Relaxed structures: HfSnSi2O8

In HfSnSi2O8, every Sn atom was replaced by Ti or Ge. Each began in the structure of HfSnSi2O8, and the atoms and the lattice relaxed within its symmetry.

HfGeSi2O8 (I-4m2), held on the lattice of HfSnSi2O8, relaxed in PBE (GPAW):
{"group": "I-4m2", "cell": {"a": 6.627, "c": 6.066}, "sites": [["Ge", "2a", 0, 0, 0], ["Hf", "2c", 0, 0.5, 0.25], ["O", "8i", 0, 0.1825, 0.3126], ["O", "8i", 0, 0.313, 0.9356], ["Si", "2b", 0, 0, 0.5], ["Si", "2d", 0, 0.5, 0.75]]}

HfGeSi2O8 (I-4m2), held on the lattice of HfSnSi2O8, relaxed in LAK (VASP):
{"group": "I-4m2", "cell": {"a": 6.539, "c": 6.027}, "sites": [["Ge", "2a", 0, 0, 0], ["Hf", "2c", 0, 0.5, 0.25], ["O", "8i", 0, 0.1829, 0.3153], ["O", "8i", 0, 0.3111, 0.9325], ["Si", "2b", 0, 0, 0.5], ["Si", "2d", 0, 0.5, 0.75]]}
